Relaxed structures: Fe3Co3Ga2C

Biaxial strain was applied to Fe3Co3Ga2C in the (001) plane. Positive strain is tensile. The atoms and the rest of the lattice relaxed, so that the only stress is the imposed one.

Fe3Co3Ga2C (P4mm), -1% biaxial strain in the (001) plane, spin-polarized, relaxed in PBE (GPAW):
{"group": "P4mm", "cell": {"a": 3.734, "c": 7.244}, "sites": [["C", "1b", 0.5, 0.5, 0.0043], ["Co", "1b", 0.5, 0.5, 0.2647], ["Co", "2c", 0, 0.5, 0.9992], ["Fe", "1b", 0.5, 0.5, 0.7356], ["Fe", "2c", 0, 0.5, 0.4999], ["Ga", "1a", 0, 0, 0.2454], ["Ga", "1a", 0, 0, 0.7519]]}

Fe3Co3Ga2C (P4mm), -0.5% biaxial strain in the (001) plane, spin-polarized, relaxed in PBE (GPAW):
{"group": "P4mm", "cell": {"a": 3.752, "c": 7.192}, "sites": [["C", "1b", 0.5, 0.5, 0.004], ["Co", "1b", 0.5, 0.5, 0.2663], ["Co", "2c", 0, 0.5, 0.9996], ["Fe", "1b", 0.5, 0.5, 0.7341], ["Fe", "2c", 0, 0.5, 0.4996], ["Ga", "1a", 0, 0, 0.2447], ["Ga", "1a", 0, 0, 0.7524]]}

Fe3Co3Ga2C (P4mm), +0.5% biaxial strain in the (001) plane, spin-polarized, relaxed in PBE (GPAW):
{"group": "P4mm", "cell": {"a": 3.79, "c": 7.087}, "sites": [["C", "1b", 0.5, 0.5, 0.0035], ["Co", "1b", 0.5, 0.5, 0.2696], ["Co", "2c", 0, 0.5, 0.0003], ["Fe", "1b", 0.5, 0.5, 0.7312], ["Fe", "2c", 0, 0.5, 0.4992], ["Ga", "1a", 0, 0, 0.2435], ["Ga", "1a", 0, 0, 0.7534]]}

Fe3Co3Ga2C (P4mm), +1% biaxial strain in the (001) plane, spin-polarized, relaxed in PBE (GPAW):
{"group": "P4mm", "cell": {"a": 3.809, "c": 7.036}, "sites": [["C", "1b", 0.5, 0.5, 0.0032], ["Co", "1b", 0.5, 0.5, 0.2713], ["Co", "2c", 0, 0.5, 0.0006], ["Fe", "1b", 0.5, 0.5, 0.7297], ["Fe", "2c", 0, 0.5, 0.4989], ["Ga", "1a", 0, 0, 0.243], ["Ga", "1a", 0, 0, 0.7538]]}

Fe3Co3Ga2C (P4mm), +1% biaxial strain in the (001) plane, other dimensions held, spin-polarized, relaxed in PBE (GPAW):
{"group": "P4mm", "cell": {"a": 3.809, "c": 7.14}, "sites": [["C", "1b", 0.5, 0.5, 0.0038], ["Co", "1b", 0.5, 0.5, 0.2691], ["Co", "2c", 0, 0.5, 0.0003], ["Fe", "1b", 0.5, 0.5, 0.7319], ["Fe", "2c", 0, 0.5, 0.499], ["Ga", "1a", 0, 0, 0.2429], ["Ga", "1a", 0, 0, 0.7536]]}
